Relaxed structures: Al4N3F3

Films of Al4N3F3 with (100) faces were cut to different thicknesses. Each has the bulk's composition, and bare surfaces. Indices refer to the conventional cell of the ordered crystal (C2). The in-plane lattice was held at the bulk's, and all atoms relaxed.

The (100) surface of Al4N3F3 (C2), 4.1 Å film, relaxed in PBEsol (Quantum ESPRESSO):
10
Lattice="4.6027 0 0 0 5.2153 0 0 0 16.3227" pbc="T T F"
F 4.311 1.795 6.609
N 0.398 4.327 6.968
Al 3.441 3.399 7.098
Al 0.948 0.863 7.601
N 2.2 2.359 8.161
F 2.618 4.966 8.161
Al 0.948 3.854 8.722
Al 3.441 1.318 9.224
N 0.398 0.39 9.355
F 4.311 2.923 9.714

The (100) surface of Al4N3F3 (C2), 8.1 Å film, relaxed in PBEsol (Quantum ESPRESSO):
20
Lattice="4.6027 0 0 0 5.2153 0 0 0 20.3803" pbc="T T F"
F 4.374 1.759 6.452
Al 3.534 3.268 7.102
N 0.396 4.308 7.064
Al 0.898 0.856 7.564
N 2.232 2.283 8.063
F 2.612 4.898 8.288
Al 1.103 3.821 8.773
N 0.339 0.518 9.317
Al 3.207 1.188 9.339
F 4.319 3.11 9.824
F 2.018 3.966 10.556
Al 0.906 0.673 11.042
N 2.641 1.342 11.063
Al 3.404 3.254 11.608
F 0.311 2.178 12.092
N 4.533 4.793 12.318
Al 3.199 1.004 12.817
N 2.698 2.768 13.317
Al 1.232 3.808 13.279
F 2.072 0.101 13.928

The (100) surface of Al4N3F3 (C2), 12.2 Å film, relaxed in PBEsol (Quantum ESPRESSO):
30
Lattice="4.6027 0 0 0 5.2153 0 0 0 24.438" pbc="T T F"
F 4.381 1.776 6.475
N 0.405 4.325 7.047
Al 3.535 3.292 7.102
Al 0.918 0.869 7.572
N 2.241 2.304 8.078
F 2.619 4.926 8.286
Al 1.102 3.831 8.749
N 0.353 0.505 9.32
Al 3.244 1.236 9.369
F 4.339 3.066 9.804
F 2.023 4.022 10.561
Al 0.968 0.568 11.036
N 2.645 1.402 11.105
Al 3.348 3.252 11.604
F 0.289 2.109 12.219
N 4.511 4.717 12.219
Al 3.348 0.967 12.834
N 2.645 2.817 13.333
Al 0.968 3.651 13.402
F 2.023 0.197 13.877
F 4.339 1.153 14.634
Al 3.244 2.983 15.069
N 0.353 3.714 15.118
Al 1.102 0.388 15.689
F 2.619 4.508 16.152
N 2.241 1.915 16.36
Al 0.918 3.35 16.866
Al 3.535 0.927 17.336
N 0.405 5.109 17.391
F 4.381 2.443 17.963

The (100) surface of Al4N3F3 (C2), 16.2 Å film, relaxed in PBEsol (Quantum ESPRESSO):
40
Lattice="4.6027 0 0 0 5.2153 0 0 0 28.4957" pbc="T T F"
F 4.385 1.771 6.474
Al 3.541 3.287 7.102
N 0.409 4.321 7.051
Al 0.921 0.865 7.573
N 2.245 2.301 8.077
F 2.622 4.924 8.287
Al 1.107 3.828 8.754
N 0.356 0.504 9.321
Al 3.245 1.229 9.365
F 4.343 3.068 9.81
F 2.03 4.017 10.561
Al 0.967 0.573 11.037
N 2.646 1.397 11.098
Al 3.363 3.251 11.606
F 0.29 2.108 12.208
N 4.522 4.718 12.231
Al 3.343 0.961 12.814
N 2.652 2.809 13.331
Al 0.996 3.683 13.436
F 2.045 0.164 13.879
F 4.347 1.198 14.616
Al 3.297 2.894 15.06
N 0.35 3.769 15.165
Al 1.041 0.401 15.682
N 2.22 1.86 16.265
F 2.591 4.469 16.288
Al 1.062 3.327 16.89
N 0.345 5.181 17.397
Al 3.268 0.789 17.458
F 4.332 2.561 17.935
F 2.042 3.51 18.686
Al 0.943 0.133 19.131
N 2.657 0.858 19.175
Al 3.409 2.749 19.742
F 0.32 1.654 20.209
N 4.547 4.277 20.419
Al 3.223 0.497 20.923
N 2.71 2.257 21.445
Al 1.239 3.29 21.394
F 2.084 4.806 22.022
